Relaxed structures: Sr2ScVO6

Films of Sr2ScVO6 with (100) faces were cut to different thicknesses. Each has the bulk's composition, and bare surfaces. The in-plane lattice was held at the bulk's, and all atoms relaxed.

The (100) surface of Sr2ScVO6 (I4/m), 5.5 Å film, relaxed in PBEsol (VASP):
20
Lattice="5.5251 0 0 0 7.9078 0 0 0 18.2848" pbc="T T F"
O 1.61 0 6.69
O 4.608 3.954 6.876
Sr 0.181 1.964 7.558
Sr 0.181 5.944 7.558
V 2.645 0 8.029
Sc 3.121 3.954 8.046
O 2.792 1.889 8.064
O 2.792 6.019 8.064
O 4.486 0 8.309
O 1.122 3.954 8.83
O 1.64 0 9.454
O 3.802 3.954 9.976
Sc 5.167 0 10.239
O 5.496 2.065 10.221
O 5.496 5.843 10.221
V 0.118 3.954 10.256
Sr 2.582 1.99 10.727
Sr 2.582 5.918 10.727
O 3.679 0 11.408
O 1.153 3.954 11.595

The (100) surface of Sr2ScVO6 (I4/m), 8.3 Å film, relaxed in PBEsol (VASP):
30
Lattice="5.5251 0 0 0 7.9078 0 0 0 21.0474" pbc="T T F"
O 4.679 3.954 6.699
O 1.403 0 6.825
Sc 3.059 3.954 7.658
O 2.859 1.86 7.824
Sr 0.072 2.005 7.758
Sr 0.072 5.902 7.758
O 2.859 6.048 7.824
V 2.647 0 7.982
O 4.464 0 8.681
O 1.177 3.954 9.037
O 4.053 3.954 9.394
O 1.775 0 9.482
Sc 0 0 10.524
O 0 2.056 10.524
Sr 2.763 2.137 10.524
V 0 3.954 10.524
Sr 2.763 5.771 10.524
O 0 5.851 10.524
O 3.75 0 11.566
O 1.472 3.954 11.654
O 4.348 3.954 12.01
O 1.061 0 12.366
V 2.878 0 13.066
O 2.666 1.86 13.223
O 2.666 6.048 13.223
Sr 5.453 2.005 13.289
Sr 5.453 5.902 13.289
Sc 2.466 3.954 13.389
O 4.122 0 14.223
O 0.847 3.954 14.348

The (100) surface of Sr2ScVO6 (I4/m), 11.1 Å film, relaxed in PBEsol (VASP):
40
Lattice="5.5251 0 0 0 7.9078 0 0 0 23.81" pbc="T T F"
O 4.724 3.954 6.737
O 1.436 0 6.759
Sr 0.11 1.974 7.713
Sc 3.115 3.954 7.717
Sr 0.11 5.933 7.713
O 2.867 1.865 7.823
O 2.867 6.043 7.823
V 2.65 0 7.951
O 4.465 0 8.643
O 1.177 3.954 8.991
O 1.754 0 9.421
O 4.049 3.954 9.476
V 0.132 3.954 10.442
Sc 5.447 0 10.49
O 0.044 2.074 10.492
O 0.044 5.834 10.492
Sr 2.822 2.033 10.593
Sr 2.822 5.875 10.593
O 3.897 0 11.726
O 1.509 3.954 11.654
O 4.391 3.954 12.083
O 1.253 0 12.156
Sr 5.466 1.921 13.217
Sr 5.466 5.987 13.217
O 2.719 1.88 13.318
Sc 2.841 3.954 13.32
O 2.719 6.028 13.318
V 2.631 0 13.368
O 4.239 0 14.334
O 1.008 3.954 14.389
O 1.586 0 14.819
O 3.822 3.954 15.167
V 0.113 3.954 15.859
O 5.42 2.089 15.987
O 5.42 5.819 15.987
Sc 5.173 0 16.093
Sr 2.653 1.979 16.097
Sr 2.653 5.928 16.097
O 3.563 0 17.073
O 1.327 3.954 17.051
